Relaxed structures: GeSe

Biaxial strain was applied to GeSe in the (0001) plane. Positive strain is tensile. The atoms and the rest of the lattice relaxed, so that the only stress is the imposed one.

GeSe (R3m), -1% biaxial strain in the (0001) plane, relaxed in PBEsol (GPAW):
{"group": "R3m", "cell": {"a": 3.88, "c": 9.912}, "sites": [["Ge", "3a", 0, 0, 0.0008], ["Se", "3a", 0, 0, 0.4782]]}

GeSe (R3m), +1% biaxial strain in the (0001) plane, relaxed in PBEsol (GPAW):
{"group": "R3m", "cell": {"a": 3.958, "c": 9.708}, "sites": [["Ge", "3a", 0, 0, 0], ["Se", "3a", 0, 0, 0.479]]}

GeSe (R3m), +2% biaxial strain in the (0001) plane, relaxed in PBEsol (GPAW):
{"group": "R3m", "cell": {"a": 3.998, "c": 9.609}, "sites": [["Ge", "3a", 0, 0, 0.9996], ["Se", "3a", 0, 0, 0.4794]]}

GeSe (R3m), +2% biaxial strain in the (0001) plane, other dimensions held, relaxed in PBEsol (GPAW):
{"group": "R3m", "cell": {"a": 3.998, "c": 9.818}, "sites": [["Ge", "3a", 0, 0, 0.9978], ["Se", "3a", 0, 0, 0.5232]]}
